Relaxed structures: Hf4SSe7

Biaxial strain was applied to Hf4SSe7 in the (0001) plane. Positive strain is tensile. The atoms and the rest of the lattice relaxed, so that the only stress is the imposed one.

Hf4SSe7 (P3m1), relaxed in rev-vdW-DF2 (Quantum ESPRESSO):
{"group": "P3m1", "cell": {"a": 3.732, "c": 24.638}, "sites": [["Hf", "1b", "1/3", "2/3", 0.0027], ["Hf", "1b", "1/3", "2/3", 0.2454], ["Hf", "1b", "1/3", "2/3", 0.4985], ["Hf", "1b", "1/3", "2/3", 0.7503], ["S", "1a", 0, 0, 0.1895], ["Se", "1a", 0, 0, 0.4341], ["Se", "1a", 0, 0, 0.6859], ["Se", "1a", 0, 0, 0.9383], ["Se", "1c", "2/3", "1/3", 0.0671], ["Se", "1c", "2/3", "1/3", 0.3107], ["Se", "1c", "2/3", "1/3", 0.5628], ["Se", "1c", "2/3", "1/3", 0.8147]]}

Hf4SSe7 (P3m1), relaxed in LDA (GPAW):
{"group": "P3m1", "cell": {"a": 3.653, "c": 23.774}, "sites": [["Hf", "1b", "1/3", "2/3", 0.0024], ["Hf", "1b", "1/3", "2/3", 0.2454], ["Hf", "1b", "1/3", "2/3", 0.4985], ["Hf", "1b", "1/3", "2/3", 0.7504], ["S", "1a", 0, 0, 0.1876], ["Se", "1a", 0, 0, 0.4323], ["Se", "1a", 0, 0, 0.6841], ["Se", "1a", 0, 0, 0.9362], ["Se", "1c", "2/3", "1/3", 0.0687], ["Se", "1c", "2/3", "1/3", 0.3128], ["Se", "1c", "2/3", "1/3", 0.5648], ["Se", "1c", "2/3", "1/3", 0.8167]]}

Hf4SSe7 (P3m1), -1% biaxial strain in the (0001) plane, relaxed in rev-vdW-DF2 (Quantum ESPRESSO):
{"group": "P3m1", "cell": {"a": 3.695, "c": 24.742}, "sites": [["Hf", "1b", "1/3", "2/3", 0.003], ["Hf", "1b", "1/3", "2/3", 0.2454], ["Hf", "1b", "1/3", "2/3", 0.4982], ["Hf", "1b", "1/3", "2/3", 0.7504], ["S", "1a", 0, 0, 0.1889], ["Se", "1a", 0, 0, 0.4335], ["Se", "1a", 0, 0, 0.6856], ["Se", "1a", 0, 0, 0.9382], ["Se", "1c", "2/3", "1/3", 0.0677], ["Se", "1c", "2/3", "1/3", 0.311], ["Se", "1c", "2/3", "1/3", 0.563], ["Se", "1c", "2/3", "1/3", 0.8151]]}

Hf4SSe7 (P3m1), -1% biaxial strain in the (0001) plane, relaxed in LDA (GPAW):
{"group": "P3m1", "cell": {"a": 3.616, "c": 23.869}, "sites": [["Hf", "1b", "1/3", "2/3", 0.0024], ["Hf", "1b", "1/3", "2/3", 0.2455], ["Hf", "1b", "1/3", "2/3", 0.4986], ["Hf", "1b", "1/3", "2/3", 0.7505], ["S", "1a", 0, 0, 0.1871], ["Se", "1a", 0, 0, 0.4319], ["Se", "1a", 0, 0, 0.6837], ["Se", "1a", 0, 0, 0.9356], ["Se", "1c", "2/3", "1/3", 0.069], ["Se", "1c", "2/3", "1/3", 0.3132], ["Se", "1c", "2/3", "1/3", 0.5654], ["Se", "1c", "2/3", "1/3", 0.8172]]}

Hf4SSe7 (P3m1), -1% biaxial strain in the (0001) plane, relaxed in optB88-vdW (CP2K):
{"group": "P3m1", "cell": {"a": 3.714, "c": 24.961}, "sites": [["Hf", "1b", "1/3", "2/3", 0.0028], ["Hf", "1b", "1/3", "2/3", 0.2449], ["Hf", "1b", "1/3", "2/3", 0.4984], ["Hf", "1b", "1/3", "2/3", 0.7509], ["S", "1a", 0, 0, 0.1893], ["Se", "1a", 0, 0, 0.4343], ["Se", "1a", 0, 0, 0.6868], ["Se", "1a", 0, 0, 0.9387], ["Se", "1c", "2/3", "1/3", 0.0668], ["Se", "1c", "2/3", "1/3", 0.3098], ["Se", "1c", "2/3", "1/3", 0.5624], ["Se", "1c", "2/3", "1/3", 0.8149]]}

Hf4SSe7 (P3m1), +1% biaxial strain in the (0001) plane, relaxed in rev-vdW-DF2 (Quantum ESPRESSO) (doubtful):
{"group": "P3m1", "cell": {"a": 3.77, "c": 24.546}, "sites": [["Hf", "1b", "1/3", "2/3", 0.0025], ["Hf", "1b", "1/3", "2/3", 0.2453], ["Hf", "1b", "1/3", "2/3", 0.4987], ["Hf", "1b", "1/3", "2/3", 0.7504], ["S", "1a", 0, 0, 0.1899], ["Se", "1a", 0, 0, 0.4347], ["Se", "1a", 0, 0, 0.6864], ["Se", "1a", 0, 0, 0.9385], ["Se", "1c", "2/3", "1/3", 0.0664], ["Se", "1c", "2/3", "1/3", 0.3103], ["Se", "1c", "2/3", "1/3", 0.5626], ["Se", "1c", "2/3", "1/3", 0.8143]]}

Hf4SSe7 (P3m1), +1% biaxial strain in the (0001) plane, relaxed in LDA (GPAW):
{"group": "P3m1", "cell": {"a": 3.689, "c": 23.678}, "sites": [["Hf", "1b", "1/3", "2/3", 0.0024], ["Hf", "1b", "1/3", "2/3", 0.2454], ["Hf", "1b", "1/3", "2/3", 0.4985], ["Hf", "1b", "1/3", "2/3", 0.7504], ["S", "1a", 0, 0, 0.1882], ["Se", "1a", 0, 0, 0.4327], ["Se", "1a", 0, 0, 0.6846], ["Se", "1a", 0, 0, 0.9366], ["Se", "1c", "2/3", "1/3", 0.0682], ["Se", "1c", "2/3", "1/3", 0.3124], ["Se", "1c", "2/3", "1/3", 0.5644], ["Se", "1c", "2/3", "1/3", 0.8163]]}

Hf4SSe7 (P3m1), +1% biaxial strain in the (0001) plane, relaxed in optB88-vdW (CP2K):
{"group": "P3m1", "cell": {"a": 3.789, "c": 24.709}, "sites": [["Hf", "1b", "1/3", "2/3", 0.0029], ["Hf", "1b", "1/3", "2/3", 0.2446], ["Hf", "1b", "1/3", "2/3", 0.4981], ["Hf", "1b", "1/3", "2/3", 0.7513], ["S", "1a", 0, 0, 0.19], ["Se", "1a", 0, 0, 0.4346], ["Se", "1a", 0, 0, 0.6878], ["Se", "1a", 0, 0, 0.9395], ["Se", "1c", "2/3", "1/3", 0.0662], ["Se", "1c", "2/3", "1/3", 0.309], ["Se", "1c", "2/3", "1/3", 0.5615], ["Se", "1c", "2/3", "1/3", 0.8146]]}

Hf4SSe7 (P3m1), +2% biaxial strain in the (0001) plane, relaxed in rev-vdW-DF2 (Quantum ESPRESSO):
{"group": "P3m1", "cell": {"a": 3.807, "c": 24.427}, "sites": [["Hf", "1b", "1/3", "2/3", 0.003], ["Hf", "1b", "1/3", "2/3", 0.245], ["Hf", "1b", "1/3", "2/3", 0.4981], ["Hf", "1b", "1/3", "2/3", 0.7506], ["S", "1a", 0, 0, 0.1902], ["Se", "1a", 0, 0, 0.4345], ["Se", "1a", 0, 0, 0.687], ["Se", "1a", 0, 0, 0.9394], ["Se", "1c", "2/3", "1/3", 0.0666], ["Se", "1c", "2/3", "1/3", 0.3097], ["Se", "1c", "2/3", "1/3", 0.5617], ["Se", "1c", "2/3", "1/3", 0.8142]]}

Hf4SSe7 (P3m1), +2% biaxial strain in the (0001) plane, relaxed in LDA (GPAW):
{"group": "P3m1", "cell": {"a": 3.725, "c": 23.571}, "sites": [["Hf", "1b", "1/3", "2/3", 0.0024], ["Hf", "1b", "1/3", "2/3", 0.2454], ["Hf", "1b", "1/3", "2/3", 0.4984], ["Hf", "1b", "1/3", "2/3", 0.7504], ["S", "1a", 0, 0, 0.1888], ["Se", "1a", 0, 0, 0.433], ["Se", "1a", 0, 0, 0.685], ["Se", "1a", 0, 0, 0.937], ["Se", "1c", "2/3", "1/3", 0.0678], ["Se", "1c", "2/3", "1/3", 0.312], ["Se", "1c", "2/3", "1/3", 0.5639], ["Se", "1c", "2/3", "1/3", 0.8159]]}

Hf4SSe7 (P3m1), +2% biaxial strain in the (0001) plane, relaxed in optB88-vdW (CP2K):
{"group": "P3m1", "cell": {"a": 3.826, "c": 24.58}, "sites": [["Hf", "1b", "1/3", "2/3", 0.002], ["Hf", "1b", "1/3", "2/3", 0.2449], ["Hf", "1b", "1/3", "2/3", 0.4985], ["Hf", "1b", "1/3", "2/3", 0.7513], ["S", "1a", 0, 0, 0.1908], ["Se", "1a", 0, 0, 0.4354], ["Se", "1a", 0, 0, 0.6882], ["Se", "1a", 0, 0, 0.939], ["Se", "1c", "2/3", "1/3", 0.0651], ["Se", "1c", "2/3", "1/3", 0.309], ["Se", "1c", "2/3", "1/3", 0.5615], ["Se", "1c", "2/3", "1/3", 0.8143]]}

Hf4SSe7 (P3m1), +2% biaxial strain in the (0001) plane, other dimensions held, relaxed in rev-vdW-DF2 (Quantum ESPRESSO):
{"group": "P3m1", "cell": {"a": 3.807, "c": 24.644}, "sites": [["Hf", "1b", "1/3", "2/3", 0.0028], ["Hf", "1b", "1/3", "2/3", 0.2452], ["Hf", "1b", "1/3", "2/3", 0.4985], ["Hf", "1b", "1/3", "2/3", 0.7503], ["S", "1a", 0, 0, 0.1907], ["Se", "1a", 0, 0, 0.4353], ["Se", "1a", 0, 0, 0.6872], ["Se", "1a", 0, 0, 0.9397], ["Se", "1c", "2/3", "1/3", 0.0659], ["Se", "1c", "2/3", "1/3", 0.3093], ["Se", "1c", "2/3", "1/3", 0.5616], ["Se", "1c", "2/3", "1/3", 0.8135]]}

Hf4SSe7 (P3m1), +2% biaxial strain in the (0001) plane, other dimensions held, relaxed in LDA (GPAW):
{"group": "P3m1", "cell": {"a": 3.725, "c": 23.773}, "sites": [["Hf", "1b", "1/3", "2/3", 0.0023], ["Hf", "1b", "1/3", "2/3", 0.2454], ["Hf", "1b", "1/3", "2/3", 0.4985], ["Hf", "1b", "1/3", "2/3", 0.7505], ["S", "1a", 0, 0, 0.1891], ["Se", "1a", 0, 0, 0.4336], ["Se", "1a", 0, 0, 0.6856], ["Se", "1a", 0, 0, 0.9374], ["Se", "1c", "2/3", "1/3", 0.0672], ["Se", "1c", "2/3", "1/3", 0.3114], ["Se", "1c", "2/3", "1/3", 0.5635], ["Se", "1c", "2/3", "1/3", 0.8155]]}

Hf4SSe7 (P3m1), +2% biaxial strain in the (0001) plane, other dimensions held, relaxed in optB88-vdW (CP2K):
{"group": "P3m1", "cell": {"a": 3.826, "c": 24.832}, "sites": [["Hf", "1b", "1/3", "2/3", 0.0021], ["Hf", "1b", "1/3", "2/3", 0.2447], ["Hf", "1b", "1/3", "2/3", 0.4985], ["Hf", "1b", "1/3", "2/3", 0.7514], ["S", "1a", 0, 0, 0.1911], ["Se", "1a", 0, 0, 0.4359], ["Se", "1a", 0, 0, 0.6889], ["Se", "1a", 0, 0, 0.9396], ["Se", "1c", "2/3", "1/3", 0.0646], ["Se", "1c", "2/3", "1/3", 0.3083], ["Se", "1c", "2/3", "1/3", 0.561], ["Se", "1c", "2/3", "1/3", 0.8139]]}
